Relaxed structures: ErNbO4

Biaxial strain was applied to ErNbO4 in the (001) plane. Positive strain is tensile. Indices refer to the conventional cell of the ordered crystal (I-4m2). The atoms and the rest of the lattice relaxed, so that the only stress is the imposed one.

ErNbO4 (I-4m2), +1.5% biaxial strain in the (001) plane, spin-polarized, relaxed in PBEsol:
{"group": "I-4m2", "cell": {"a": 4.053, "c": 10.613}, "sites": [["Er", "2a", 0, 0, 0], ["Nb", "2c", 0, 0.5, 0.25], ["O", "4e", 0, 0, 0.2254], ["O", "4f", 0, 0.5, 0.0666]]}

ErNbO4 (I-4m2), +3% biaxial strain in the (001) plane, spin-polarized, relaxed in PBEsol:
{"group": "I-4m2", "cell": {"a": 4.113, "c": 10.441}, "sites": [["Er", "2a", 0, 0, 0], ["Nb", "2c", 0, 0.5, 0.25], ["O", "4e", 0, 0, 0.2264], ["O", "4f", 0, 0.5, 0.0643]]}

ErNbO4 (I-4m2), +4.5% biaxial strain in the (001) plane, spin-polarized, relaxed in PBEsol:
{"group": "I-4m2", "cell": {"a": 4.173, "c": 10.29}, "sites": [["Er", "2a", 0, 0, 0], ["Nb", "2c", 0, 0.5, 0.25], ["O", "4e", 0, 0, 0.2272], ["O", "4f", 0, 0.5, 0.0623]]}
